Crystal record: K4SnPb3Br12 (I4/m)

This crystal was built from CsPbBr3 (P4/mbm) by replacing 25% of the Pb by Sn in an ordered pattern, then replacing Cs by K.

Structure relaxed by HSE06 in the program VASP. Relaxed separately: r2SCAN (VASP) and the machine-learned potential MACE-MPA-0+D3(BJ).

Computing times, on virtual CPUs of a shared Intel Xeon server
Method | k-points | One run
HSE06 (VASP) | 2×2×2 | 7.1 min on 16 CPUs
r2SCAN (VASP) | 3×3×3 | 4.6 min on 6 CPUs
TM (VASP) | 3×3×3 | 11 min on 2 CPUs
MACE-MPA-0+D3(BJ) | n/a | under 1 s on 1 CPU
One run is the wall time to compute the 20-atom cell from scratch, at fixed geometry with those k-points, plus any analysis of its bands, orbitals and charges, which differs between methods. Semilocal runs correct the energies, forces and stresses of HSE06 (VASP) for a coarse k-mesh, and a single run's time leaves them out.

A machine-learned potential finds that this structure, once disturbed, distorts and gains at least 19 meV per atom. Spin-orbit coupling is left out of the properties listed below, though the crystal holds Pb. The formation energy's elemental references include the Br2 molecule. The HSE06 k-mesh is coarse, which can put its gap about 0.05 eV off.

Method | Band gap (eV) | Formation energy (eV/atom) | Volume per atom (Å³) | Harmonic-mean electron mass (m_e)
HSE06 | 2.24 | −1.361 | 38.55 | n/a
r2SCAN | 1.90 | −1.486 | 38.03 | 0.230
MACE-MPA-0+D3(BJ) | n/a | −1.481 | 37.54 | n/a

In HSE06 the gap is direct; the valence edge is mainly Br p; the conduction edge is mainly Pb p and Sn p.

At 0 K, MACE-MPA-0+D3(BJ) finds it unstable, with imaginary vibration at the zone centre (down to 27i cm⁻¹).

The crystal is tetragonal (I4/m). Its primitive cell in POSCAR format:
K4SnPb3Br12
1.0
8.0678 0 5.9232
0 8.0678 5.9232
-8.0678 0 5.9232
Br K Sn Pb
12 4 1 3
Direct
0.2476 0 0.2476
0.7524 0 0.7524
0.25 0.5 0.75
0.75 0.5 0.25
0.7498 0.6664 0.5838
0.2475 0.6739 0.0785
0.2502 0.3336 0.4162
0.7525 0.3261 0.9215
0.0785 0.169 0.7525
0.5838 0.166 0.2502
0.9215 0.831 0.2475
0.4162 0.834 0.7498
0 0.5 0
0.5 0.5 0.5
0.5 0 0
0 0 0.5
0 0 0
0.5 0 0.5
0 0.5 0.5
0.5 0.5 0